Computed properties of SnZnSeTe (Pmn21)

This crystal was modelled from SnGeSeTe (Pmn21; itself made from GeSe by substitution) by replacing Ge by Zn.

Our DFT code relaxed the cell in rVV10, with our DFT code's soft PAW datasets, plane waves to 420 eV, Gaussian smearing of 0.1 eV. That geometry also served for the hybrid HSE06 (our DFT code) and TASK (VASP). A copy was also relaxed with r2SCAN+rVV10 (our DFT code).

Computing times, on virtual CPUs of a shared AMD EPYC server
Method | k-points | One run
rVV10 (our DFT code) | 8×3×8 | 78 s on 1 CPU
r2SCAN+rVV10 (our DFT code) | 8×3×8 | 76 s on 1 CPU
TASK (VASP) | 8×3×8 | not given
HSE06 (our DFT code) | 5×2×4 | 73 s on 2 CPUs
One run is the wall time to compute the 8-atom cell from scratch, at fixed geometry with those k-points, plus any analysis of its bands, orbitals and charges, which differs between methods.

An atom moved by 1.8 Å as the cell relaxed, so its bonds may not be those that it was built with. Spin-orbit coupling is left out of the properties listed below, though the crystal holds Te. TASK is a meta-GGA for band gaps, whose exchange depends strongly on the kinetic energy density, with LDA correlation. The geometry comes from the rVV10 functional, which tends to make lattice constants too large, by up to about 3%.

Property | rVV10 | HSE06 | r2SCAN+rVV10 | TASK
Band gap (eV) | 0.78 | 1.35 | 1.17 | 1.78
Formation energy (eV/atom) | −0.344 | n/a | −0.377 | n/a
Volume per atom (Å³) | 30.72 | n/a | 29.92 | n/a
Bulk modulus (GPa) | 21 | n/a | 18 | n/a
Shear modulus (GPa) | 11 | n/a | 11 | n/a
Highest phonon at Γ (cm⁻¹) | 230 | n/a | 249 | n/a

In rVV10 the gap is indirect; the valence edge is mainly Se p and Sn s. Local-orbital LDA in the program CP2K has no result, as it relaxes the crystal to another structure.

At 0 K, rVV10 finds no imaginary vibration at the zone centre.

{"space_group": "Pmn21 (No. 31)", "abc_angstrom": [4.275, 12.669, 4.538], "angles": [90, 90, 90], "sites": [["Zn", "2a", 0, 0.536, 0.777], ["Se", "2a", 0, 0.8973, 0.5303], ["Sn", "2a", 0, 0.1153, 0.6011], ["Te", "2a", 0, 0.3617, 0.0916]]}